Relaxed structures: Ba2OHI

The outermost plane of Ba on both faces of a (100) film of Ba2OHI was replaced by Ca, Sr or Pb. The film has 20 atoms in its cell. They relaxed, at the in-plane lattice that an earlier step gave it.

A (100) film of Ba2OHI, about 12 Å thick (on the ordered crystal's own axes), relaxed in PBEsol:
20
Lattice="10.5013 0 0 0 4.2954 0 0 0 23.1768" pbc="T T F"
Ba 3.106 0 6.687
I 9.111 0 6.724
H 1.957 2.148 6.668
O 5.186 0 8.022
Ba 6.612 2.148 8.166
O 1.98 0 8.819
Ba 0.582 2.148 8.882
Ba 3.978 0 10.316
H 5.366 2.148 10.401
I 8.52 0 10.754
I 2.021 2.148 12.423
H 5.175 0 12.775
Ba 6.563 2.148 12.861
Ba 9.959 0 14.295
O 8.56 2.148 14.357
Ba 3.929 0 15.011
O 5.355 2.148 15.155
H 8.584 0 16.509
I 1.43 2.148 16.453
Ba 7.435 2.148 16.49

A (100) film of Ba2OHI, about 12 Å thick (on the ordered crystal's own axes), with Ca for the outermost Ba, relaxed in PBEsol:
20
Lattice="10.5013 0 0 0 4.2954 0 0 0 22.8365" pbc="T T F"
H 2.647 2.148 6.49
I 9.058 0 6.571
Ca 3.142 0 6.863
O 5.067 0 7.871
Ba 6.458 2.148 7.902
O 1.943 0 8.658
Ba 0.589 2.148 8.667
Ba 3.926 0 10.208
H 5.334 2.148 10.217
I 8.57 0 10.581
I 1.971 2.148 12.255
H 5.207 0 12.619
Ba 6.614 2.148 12.628
Ba 9.951 0 14.169
O 8.598 2.148 14.178
Ba 4.083 0 14.934
O 5.474 2.148 14.966
Ca 7.399 2.148 15.973
H 7.894 0 16.346
I 1.483 2.148 16.265

A (100) film of Ba2OHI, about 12 Å thick (on the ordered crystal's own axes), with Sr for the outermost Ba, relaxed in PBEsol:
20
Lattice="10.5013 0 0 0 4.2954 0 0 0 22.8365" pbc="T T F"
H 2.266 2.148 6.433
I 9.105 0 6.556
Sr 3.092 0 6.697
O 5.133 0 7.839
Ba 6.549 2.148 7.947
O 1.946 0 8.695
Ba 0.581 2.148 8.707
Ba 3.962 0 10.172
H 5.356 2.148 10.218
I 8.521 0 10.567
I 2.02 2.148 12.269
H 5.185 0 12.619
Ba 6.579 2.148 12.664
Ba 9.959 0 14.13
O 8.594 2.148 14.142
Ba 3.992 0 14.89
O 5.408 2.148 14.998
Sr 7.449 2.148 16.139
I 1.435 2.148 16.281
H 8.274 0 16.403

A (100) film of Ba2OHI, about 12 Å thick (on the ordered crystal's own axes), with Pb for the outermost Ba, relaxed in PBEsol:
20
Lattice="10.5013 0 0 0 4.2954 0 0 0 22.8365" pbc="T T F"
I 9.046 0 6.608
Pb 3.195 0 6.817
H 3.21 2.148 7.408
O 5.125 0 7.948
Ba 6.433 2.148 7.897
O 1.897 0 8.666
Ba 0.586 2.148 8.683
Ba 3.909 0 10.199
H 5.358 2.148 10.246
I 8.623 0 10.622
I 1.917 2.148 12.215
H 5.183 0 12.59
Ba 6.631 2.148 12.638
Ba 9.955 0 14.154
O 8.644 2.148 14.171
Ba 4.108 0 14.94
O 5.415 2.148 14.888
H 7.331 0 15.428
Pb 7.346 2.148 16.02
I 1.494 2.148 16.228
